Crystal record: Cd5Hg3O8 (P1)

Cd5Hg3O8 was modelled from HgO (Pnma) by replacing 62.5% of the Hg by Cd in an ordered pattern.

Method
The geometry is from r2SCAN+D3(BJ) (VASP, 520 eV cutoff). Single-point runs followed with the hybrid HSE06+D3(BJ) (VASP). Values from rev-vdW-DF2 (VASP) follow a separate relaxation.

Computing times, on virtual CPUs of a shared Intel Xeon server
Method | k-points | One run
r2SCAN+D3(BJ) (VASP) | 5×5×4 | not given
r2SCAN+D3(BJ) (GPAW) | 5×5×4 | 16 min on 8 CPUs
rev-vdW-DF2 (VASP) | 5×5×4 | not given
HSE06+D3(BJ) (VASP) | 3×3×2 | not given
One run is the wall time to compute the 16-atom cell from scratch, at fixed geometry with those k-points, plus any analysis of its bands, orbitals and charges, which differs between methods.

Spin-orbit coupling is left out of the properties listed below, though the crystal holds Hg.

Structure
The crystal is triclinic (P1). Its primitive cell in extended XYZ format, in Å:
16
Lattice="0.0865 5.0445 3.3512 0.0306 -5.0212 3.3149 6.6854 0.0332 0.1098" pbc="T T T"
O 6.052 -1.01 4.121
O 5.701 3.557 4.129
O 1.133 1.55 2.77
O 0.67 -3.959 2.675
O 4.417 1.194 2.389
O 4.077 1.198 5.706
O 2.765 -1.451 4.301
O 2.388 -0.987 1.024
Cd 4.263 -1.24 5.866
Cd 4.214 -1.215 2.554
Cd 2.553 -3.712 4.203
Cd 5.937 1.314 4.261
Cd 0.93 -1.213 5.85
Hg 2.605 1.341 4.231
Hg 5.874 1.215 0.933
Hg 0.872 -1.15 2.508

Properties
Property | r2SCAN+D3(BJ) | HSE06+D3(BJ) | rev-vdW-DF2
Band gap (eV) | 0.93 | 1.59 | 0.67
Formation energy (eV/atom) | −0.941 | n/a | −0.870
Volume per atom (Å³) | 14.01 | n/a | 14.39
Harmonic-mean electron mass (m_e) | 1.408 | n/a | 2.205

In r2SCAN+D3(BJ) the gap is nearly direct in this ordered cell; the valence edge is mainly O p; the conduction edge is mainly O p and Hg d.

Stability
Its r2SCAN+D3(BJ) energy of mixing from HgO and CdO in the Pnma structure is +20 meV/atom.